Relaxed structures: HfO2

One point defect at a time was put into HfO2: O vacancy; Hf vacancy; Hf interstitial. The perfect cell has 24 atoms. Its lattice was held, and the atoms relaxed.

A neutral O vacancy in HfO2 (P42/nmc), 24-atom cell, relaxed in LDA (Quantum ESPRESSO):
23
Lattice="0 7.0716 0 -7.0716 0 0 3.5358 3.5358 5.0815" pbc="T T T"
Hf -3.536 0.024 0.016
Hf -3.536 3.512 0.016
O -3.536 5.304 0.992
O -3.536 1.768 1.055
O 0 1.768 1.068
O 0 5.304 1.064
O -5.317 3.541 1.491
O -1.754 3.541 1.491
O -5.317 7.066 1.491
O -1.754 7.066 1.491
Hf -1.753 5.304 2.519
Hf 1.753 5.304 2.519
Hf -1.711 8.839 2.572
Hf 1.711 8.839 2.572
O -3.536 5.304 3.585
O 0 5.304 3.598
O -3.536 8.839 3.595
O -1.746 3.472 4.028
O 1.746 3.472 4.028
O -1.746 7.135 4.028
O 1.746 7.135 4.028
Hf -3.536 7.091 5.072
Hf -3.536 10.588 5.072

A neutral Hf vacancy in HfO2 (P42/nmc), 24-atom cell, spin-polarized, relaxed in LDA (Quantum ESPRESSO):
{"group": "I-4m2", "cell": {"a": 7.072, "c": 10.163}, "sites": [["Hf", "2d", 0, 0.5, 0.75], ["Hf", "4e", 0, 0, 0.2549], ["Hf", "8g", 0.249, 0.249, 0.5], ["O", "8i", 0, 0.221, 0.3905], ["O", "8i", 0, 0.2293, 0.8822], ["O", "8i", 0, 0.2533, 0.1252], ["O", "8i", 0, 0.2696, 0.6332]]}

A neutral Hf interstitial in HfO2 (P42/nmc), 24-atom cell, relaxed in r2SCAN (VASP):
{"group": "I4/mmm", "cell": {"a": 7.122, "c": 10.347}, "sites": [["Hf", "2a", 0, 0, 0], ["Hf", "4d", 0, 0.5, 0.25], ["Hf", "4e", 0, 0, 0.2606], ["Hf", "8h", 0.2361, 0.2361, 0.5], ["O", "16n", 0, 0.2504, 0.3743], ["O", "16n", 0, 0.251, 0.1255]]}

A neutral Hf interstitial in HfO2 (P42/nmc), 24-atom cell, relaxed in LDA (Quantum ESPRESSO):
{"group": "I4/mmm", "cell": {"a": 7.072, "c": 10.163}, "sites": [["Hf", "2b", 0, 0, 0.5], ["Hf", "4d", 0, 0.5, 0.25], ["Hf", "4e", 0, 0, 0.2384], ["Hf", "8h", 0.2362, 0.2362, 0], ["O", "16n", 0, 0.2502, 0.3751], ["O", "16n", 0, 0.2512, 0.126]]}
